Relaxed structures: GaAlSb2

One point defect at a time was put into GaAlSb2: Sb vacancy (site 2 of 6); Sb-on-Ga antisite (site 2 of 3). The perfect cell has 36 atoms. Its lattice was held, and the atoms relaxed.

A neutral Sb vacancy (site 2 of 6) in GaAlSb2 (P3m1), 36-atom cell, relaxed in PBEsol (VASP):
35
Lattice="-6.4915 -3.7479 0 0 7.4957 0 0 0 -21.4035" pbc="T T T"
Ga -4.4 2.46 -21.209
Ga -0.003 2.578 -21.21
Ga -2.098 6.208 -21.212
Sb -4.492 2.405 -18.517
Sb -0.004 2.681 -18.518
Sb -2.009 6.154 -18.52
Al -4.332 -2.5 -17.818
Al -2.168 1.248 -17.817
Al -0.006 4.996 -16.876
Sb -4.327 -2.497 -15.166
Sb -2.161 1.249 -15.166
Ga -6.49 -0.89 -14.584
Ga -4.628 2.324 -14.579
Ga -1.853 6.068 -14.589
Sb -6.487 -1.15 -11.843
Sb -4.406 2.45 -11.84
Sb -2.075 6.198 -11.845
Ga -2.157 1.249 -10.983
Ga -4.323 4.998 -10.983
Ga -6.487 1.251 -10.697
Sb -2.162 1.249 -8.235
Sb -4.325 4.997 -8.235
Sb -6.49 1.249 -8.034
Al -6.49 -1.298 -7.213
Al -2.204 -1.226 -7.212
Al -4.284 2.522 -7.213
Sb -2.199 -1.231 -4.473
Sb -4.294 2.517 -4.474
Sb -0.001 2.458 -4.473
Al -0.001 4.996 -3.613
Al -4.329 -2.5 -3.453
Al -2.165 1.248 -3.453
Sb -0.003 4.997 -0.905
Sb -4.331 -2.499 -0.71
Sb -2.168 1.25 -0.71

A neutral Sb-on-Ga antisite (site 2 of 3) in GaAlSb2 (P3m1), 36-atom cell, spin-polarized, relaxed in PBEsol (VASP):
{"group": "P31m", "cell": {"a": 7.496, "c": 21.403}, "sites": [["Al", "1a", 0, 0, 0.3351], ["Al", "2b", "1/3", "2/3", 0.3317], ["Al", "3c", 0, 0.3311, 0.1665], ["Al", "3c", 0, 0.3383, 0.8366], ["Ga", "1a", 0, 0, 0.9982], ["Ga", "2b", "1/3", "2/3", 0.0026], ["Ga", "2b", "1/3", "2/3", 0.6625], ["Ga", "3c", 0, 0.3378, 0.4977], ["Sb", "1a", 0, 0, 0.2103], ["Sb", "1a", 0, 0, 0.5309], ["Sb", "1a", 0, 0, 0.6682], ["Sb", "1a", 0, 0, 0.8736], ["Sb", "2b", "1/3", "2/3", 0.2074], ["Sb", "2b", "1/3", "2/3", 0.5394], ["Sb", "2b", "1/3", "2/3", 0.8791], ["Sb", "3c", 0, 0.331, 0.0417], ["Sb", "3c", 0, 0.336, 0.3742], ["Sb", "3c", 0, 0.3678, 0.7127]]}
